Relaxed structures: Mg6SSe2Te3

In Mg6SSe2Te3, every Mg atom was replaced by Mn, Cd or Hg. Each began in the structure of Mg6SSe2Te3, and the atoms and the lattice relaxed within its symmetry.

Mg6SSe2Te3 (Pm), relaxed in r2SCAN+rVV10:
{"group": "Pm", "cell": {"a": 7.502, "b": 4.343, "c": 10.594, "beta": 90.62}, "sites": [["Mg", "1a", 0.0243, 0, 0.0249], ["Mg", "1a", 0.3476, 0, 0.6535], ["Mg", "1a", 0.6505, 0, 0.3331], ["Mg", "1b", 0.1852, 0.5, 0.3232], ["Mg", "1b", 0.4652, 0.5, 0.9859], ["Mg", "1b", 0.8224, 0.5, 0.681], ["S", "1b", 0.169, 0.5, 0.09], ["Se", "1a", 0.3295, 0, 0.4102], ["Se", "1b", 0.492, 0.5, 0.7412], ["Te", "1a", 0.0155, 0, 0.7641], ["Te", "1a", 0.6582, 0, 0.0735], ["Te", "1b", 0.8406, 0.5, 0.4193]]}

Mg6SSe2Te3 (Pm), relaxed in HISS:
{"group": "Pm", "cell": {"a": 7.519, "b": 4.346, "c": 10.61, "beta": 90.49}, "sites": [["Mg", "1a", 0.0249, 0, 0.0241], ["Mg", "1a", 0.3467, 0, 0.6538], ["Mg", "1a", 0.6506, 0, 0.3334], ["Mg", "1b", 0.185, 0.5, 0.3228], ["Mg", "1b", 0.4665, 0.5, 0.9866], ["Mg", "1b", 0.8217, 0.5, 0.6807], ["S", "1b", 0.1699, 0.5, 0.0897], ["Se", "1a", 0.3297, 0, 0.4102], ["Se", "1b", 0.4916, 0.5, 0.7417], ["Te", "1a", 0.0142, 0, 0.7637], ["Te", "1a", 0.6591, 0, 0.0741], ["Te", "1b", 0.8402, 0.5, 0.4191]]}

Mn6SSe2Te3 (Pm), spin-polarized, not the ground state, relaxed in PBEsol:
{"group": "Pm", "cell": {"a": 7.314, "b": 4.183, "c": 10.345, "beta": 90.33}, "sites": [["Mn", "1a", 0.0296, 0, 0.0255], ["Mn", "1a", 0.3474, 0, 0.6548], ["Mn", "1a", 0.6485, 0, 0.3319], ["Mn", "1b", 0.1837, 0.5, 0.3201], ["Mn", "1b", 0.464, 0.5, 0.988], ["Mn", "1b", 0.8193, 0.5, 0.6778], ["S", "1b", 0.1698, 0.5, 0.0889], ["Se", "1a", 0.3281, 0, 0.4116], ["Se", "1b", 0.492, 0.5, 0.7446], ["Te", "1a", 0.0132, 0, 0.7637], ["Te", "1a", 0.6635, 0, 0.0742], ["Te", "1b", 0.8407, 0.5, 0.4187]]}

Mn6SSe2Te3 (Pm), spin-polarized, not the ground state, relaxed in r2SCAN+rVV10:
{"group": "Pm", "cell": {"a": 7.422, "b": 4.297, "c": 10.492, "beta": 90.61}, "sites": [["Mn", "1a", 0.0245, 0, 0.0256], ["Mn", "1a", 0.3483, 0, 0.6539], ["Mn", "1a", 0.6508, 0, 0.3327], ["Mn", "1b", 0.1841, 0.5, 0.3225], ["Mn", "1b", 0.4643, 0.5, 0.9863], ["Mn", "1b", 0.8233, 0.5, 0.6803], ["S", "1b", 0.168, 0.5, 0.0893], ["Se", "1a", 0.3287, 0, 0.4102], ["Se", "1b", 0.4928, 0.5, 0.7419], ["Te", "1a", 0.0158, 0, 0.7644], ["Te", "1a", 0.6588, 0, 0.0734], ["Te", "1b", 0.8406, 0.5, 0.4194]]}

Mn6SSe2Te3 (Pm), spin-polarized, not the ground state, relaxed in HISS:
{"group": "Pm", "cell": {"a": 7.516, "b": 4.343, "c": 10.616, "beta": 90.45}, "sites": [["Mn", "1a", 0.0245, 0, 0.0234], ["Mn", "1a", 0.3464, 0, 0.6542], ["Mn", "1a", 0.6514, 0, 0.3333], ["Mn", "1b", 0.1835, 0.5, 0.3226], ["Mn", "1b", 0.4675, 0.5, 0.9874], ["Mn", "1b", 0.8221, 0.5, 0.68], ["S", "1b", 0.1695, 0.5, 0.089], ["Se", "1a", 0.3294, 0, 0.4103], ["Se", "1b", 0.4919, 0.5, 0.7425], ["Te", "1a", 0.0137, 0, 0.7632], ["Te", "1a", 0.66, 0, 0.0746], ["Te", "1b", 0.8399, 0.5, 0.4193]]}

Cd6SSe2Te3 (Pm), relaxed in r2SCAN:
{"group": "Pm", "cell": {"a": 7.703, "b": 4.464, "c": 10.899, "beta": 90.36}, "sites": [["Cd", "1a", 0.0233, 0, 0.0204], ["Cd", "1a", 0.3433, 0, 0.6545], ["Cd", "1a", 0.6538, 0, 0.3331], ["Cd", "1b", 0.1799, 0.5, 0.3243], ["Cd", "1b", 0.4744, 0.5, 0.989], ["Cd", "1b", 0.8228, 0.5, 0.6793], ["S", "1b", 0.1708, 0.5, 0.0884], ["Se", "1a", 0.3295, 0, 0.4105], ["Se", "1b", 0.4911, 0.5, 0.7431], ["Te", "1a", 0.0109, 0, 0.7618], ["Te", "1a", 0.6623, 0, 0.0757], ["Te", "1b", 0.8378, 0.5, 0.4198]]}

Cd6SSe2Te3 (Pm), relaxed in r2SCAN+rVV10:
{"group": "Pm", "cell": {"a": 7.654, "b": 4.441, "c": 10.836, "beta": 90.44}, "sites": [["Cd", "1a", 0.0233, 0, 0.0214], ["Cd", "1a", 0.3436, 0, 0.6538], ["Cd", "1a", 0.6542, 0, 0.3327], ["Cd", "1b", 0.1798, 0.5, 0.3245], ["Cd", "1b", 0.4733, 0.5, 0.9883], ["Cd", "1b", 0.8232, 0.5, 0.6801], ["S", "1b", 0.1704, 0.5, 0.0887], ["Se", "1a", 0.3294, 0, 0.4101], ["Se", "1b", 0.4909, 0.5, 0.7426], ["Te", "1a", 0.0119, 0, 0.7624], ["Te", "1a", 0.6618, 0, 0.0751], ["Te", "1b", 0.8381, 0.5, 0.4203]]}

Cd6SSe2Te3 (Pm), relaxed in HISS:
{"group": "Pm", "cell": {"a": 7.674, "b": 4.441, "c": 10.852, "beta": 90.27}, "sites": [["Cd", "1a", 0.0234, 0, 0.0197], ["Cd", "1a", 0.3427, 0, 0.6551], ["Cd", "1a", 0.6537, 0, 0.3334], ["Cd", "1b", 0.18, 0.5, 0.3241], ["Cd", "1b", 0.4754, 0.5, 0.9895], ["Cd", "1b", 0.8224, 0.5, 0.6787], ["S", "1b", 0.1712, 0.5, 0.0882], ["Se", "1a", 0.3296, 0, 0.4109], ["Se", "1b", 0.4911, 0.5, 0.7435], ["Te", "1a", 0.0099, 0, 0.7613], ["Te", "1a", 0.6629, 0, 0.0762], ["Te", "1b", 0.8378, 0.5, 0.4194]]}

Hg6SSe2Te3 (Pm), relaxed in PBEsol:
{"group": "Pm", "cell": {"a": 7.676, "b": 4.445, "c": 10.865, "beta": 90.31}, "sites": [["Hg", "1a", 0.0247, 0, 0.0184], ["Hg", "1a", 0.3403, 0, 0.6525], ["Hg", "1a", 0.658, 0, 0.3313], ["Hg", "1b", 0.1755, 0.5, 0.3255], ["Hg", "1b", 0.477, 0.5, 0.9912], ["Hg", "1b", 0.8205, 0.5, 0.681], ["S", "1b", 0.1719, 0.5, 0.0886], ["Se", "1a", 0.3318, 0, 0.4092], ["Se", "1b", 0.4889, 0.5, 0.7444], ["Te", "1a", 0.0095, 0, 0.7606], ["Te", "1a", 0.6652, 0, 0.0756], ["Te", "1b", 0.8367, 0.5, 0.4218]]}

Hg6SSe2Te3 (Pm), relaxed in r2SCAN+rVV10:
{"group": "Pm", "cell": {"a": 7.683, "b": 4.46, "c": 10.885, "beta": 90.57}, "sites": [["Hg", "1a", 0.0264, 0, 0.0191], ["Hg", "1a", 0.3419, 0, 0.647], ["Hg", "1a", 0.6636, 0, 0.3276], ["Hg", "1b", 0.1711, 0.5, 0.3292], ["Hg", "1b", 0.4728, 0.5, 0.9908], ["Hg", "1b", 0.8193, 0.5, 0.6875], ["S", "1b", 0.1705, 0.5, 0.0907], ["Se", "1a", 0.3347, 0, 0.4054], ["Se", "1b", 0.4864, 0.5, 0.7438], ["Te", "1a", 0.0135, 0, 0.7608], ["Te", "1a", 0.6648, 0, 0.0725], ["Te", "1b", 0.8349, 0.5, 0.4254]]}

Hg6SSe2Te3 (Pm), relaxed in HISS:
{"group": "Pm", "cell": {"a": 7.679, "b": 4.452, "c": 10.875, "beta": 90.29}, "sites": [["Hg", "1a", 0.0227, 0, 0.0179], ["Hg", "1a", 0.34, 0, 0.6533], ["Hg", "1a", 0.6573, 0, 0.3327], ["Hg", "1b", 0.1757, 0.5, 0.3249], ["Hg", "1b", 0.4788, 0.5, 0.9907], ["Hg", "1b", 0.8219, 0.5, 0.68], ["S", "1b", 0.1721, 0.5, 0.0881], ["Se", "1a", 0.3311, 0, 0.41], ["Se", "1b", 0.4904, 0.5, 0.7441], ["Te", "1a", 0.0092, 0, 0.7605], ["Te", "1a", 0.6642, 0, 0.0769], ["Te", "1b", 0.8367, 0.5, 0.4209]]}

Mn6SSe2Te3 (Pm), held on the lattice of Mg6SSe2Te3, spin-polarized, relaxed in r2SCAN:
{"group": "Pm", "cell": {"a": 7.532, "b": 4.358, "c": 10.632, "beta": 90.55}, "sites": [["Mn", "1a", 0.0257, 0, 0.0234], ["Mn", "1a", 0.3468, 0, 0.6549], ["Mn", "1a", 0.6505, 0, 0.3335], ["Mn", "1b", 0.1837, 0.5, 0.3223], ["Mn", "1b", 0.4676, 0.5, 0.988], ["Mn", "1b", 0.8214, 0.5, 0.6792], ["S", "1b", 0.1699, 0.5, 0.0889], ["Se", "1a", 0.3291, 0, 0.4107], ["Se", "1b", 0.4921, 0.5, 0.7429], ["Te", "1a", 0.013, 0, 0.7628], ["Te", "1a", 0.6606, 0, 0.0747], ["Te", "1b", 0.8395, 0.5, 0.4187]]}

Mn6SSe2Te3 (Pm), held on the lattice of Mg6SSe2Te3, spin-polarized, relaxed in PBEsol:
{"group": "Pm", "cell": {"a": 7.502, "b": 4.346, "c": 10.594, "beta": 90.63}, "sites": [["Mn", "1a", 0.0285, 0, 0.0231], ["Mn", "1a", 0.3468, 0, 0.6557], ["Mn", "1a", 0.6496, 0, 0.3338], ["Mn", "1b", 0.1839, 0.5, 0.3209], ["Mn", "1b", 0.4677, 0.5, 0.9893], ["Mn", "1b", 0.8197, 0.5, 0.6784], ["S", "1b", 0.1707, 0.5, 0.0884], ["Se", "1a", 0.3287, 0, 0.4108], ["Se", "1b", 0.4915, 0.5, 0.7439], ["Te", "1a", 0.0114, 0, 0.7621], ["Te", "1a", 0.6623, 0, 0.0754], ["Te", "1b", 0.8392, 0.5, 0.4183]]}

Mn6SSe2Te3 (Pm), held on the lattice of Mg6SSe2Te3, spin-polarized, relaxed in r2SCAN+rVV10:
{"group": "Pm", "cell": {"a": 7.502, "b": 4.344, "c": 10.593, "beta": 90.63}, "sites": [["Mn", "1a", 0.0254, 0, 0.0242], ["Mn", "1a", 0.3472, 0, 0.6546], ["Mn", "1a", 0.6506, 0, 0.3333], ["Mn", "1b", 0.1839, 0.5, 0.3224], ["Mn", "1b", 0.4665, 0.5, 0.9874], ["Mn", "1b", 0.8219, 0.5, 0.6796], ["S", "1b", 0.1694, 0.5, 0.089], ["Se", "1a", 0.329, 0, 0.4105], ["Se", "1b", 0.4922, 0.5, 0.7425], ["Te", "1a", 0.0139, 0, 0.7633], ["Te", "1a", 0.6601, 0, 0.0743], ["Te", "1b", 0.8399, 0.5, 0.4189]]}

Mn6SSe2Te3 (Pm), held on the lattice of Mg6SSe2Te3, spin-polarized, relaxed in HISS:
{"group": "Pm", "cell": {"a": 7.518, "b": 4.347, "c": 10.609, "beta": 90.5}, "sites": [["Mn", "1a", 0.0246, 0, 0.0237], ["Mn", "1a", 0.3464, 0, 0.6544], ["Mn", "1a", 0.6513, 0, 0.3333], ["Mn", "1b", 0.1836, 0.5, 0.3227], ["Mn", "1b", 0.4675, 0.5, 0.9874], ["Mn", "1b", 0.8221, 0.5, 0.68], ["S", "1b", 0.1696, 0.5, 0.089], ["Se", "1a", 0.3294, 0, 0.4103], ["Se", "1b", 0.4919, 0.5, 0.7424], ["Te", "1a", 0.0136, 0, 0.7633], ["Te", "1a", 0.6601, 0, 0.0744], ["Te", "1b", 0.8399, 0.5, 0.4191]]}
